Relaxed structures: InPS4

In InPS4, every In atom was replaced by Sc, As, Y or Au. Each began in the structure of InPS4, and the atoms and the lattice relaxed within its symmetry.

InPS4 (I-4), relaxed in PBE (our DFT code):
{"group": "I-4", "cell": {"a": 5.861, "c": 9.145}, "sites": [["In", "2a", 0, 0, 0], ["P", "2c", 0, 0.5, 0.25], ["S", "8g", 0.1964, 0.7265, 0.3685]]}

ScPS4 (I-4), unstable to distortion according to a learned potential, relaxed in PBE (our DFT code):
{"group": "I-4", "cell": {"a": 6.07, "c": 8.343}, "sites": [["P", "2c", 0, 0.5, 0.25], ["S", "8g", 0.1901, 0.7172, 0.3809], ["Sc", "2a", 0, 0, 0]]}

AsPS4 (I-4), unstable to distortion according to a learned potential, relaxed in LDA (VASP):
{"group": "I-4", "cell": {"a": 5.771, "c": 7.959}, "sites": [["As", "2a", 0, 0, 0], ["P", "2c", 0, 0.5, 0.25], ["S", "8g", 0.1835, 0.7431, 0.3823]]}

YPS4 (I-4), unstable to distortion according to a learned potential, relaxed in LDA (VASP):
{"group": "I-4", "cell": {"a": 6.119, "c": 6.771}, "sites": [["P", "2c", 0, 0.5, 0.25], ["S", "8g", 0.1595, 0.7555, 0.3848], ["Y", "2a", 0, 0, 0]]}

YPS4 (I-4), held on the lattice of InPS4, relaxed in PBE (our DFT code):
{"group": "I-4", "cell": {"a": 5.861, "c": 9.145}, "sites": [["P", "2c", 0, 0.5, 0.25], ["S", "8g", 0.1706, 0.7415, 0.3718], ["Y", "2a", 0, 0, 0]]}

YPS4 (I-4), held on the lattice of InPS4, relaxed in LDA (VASP):
{"group": "I-4", "cell": {"a": 5.515, "c": 8.925}, "sites": [["P", "2c", 0, 0.5, 0.25], ["S", "8g", 0.1661, 0.7648, 0.3722], ["Y", "2a", 0, 0, 0]]}
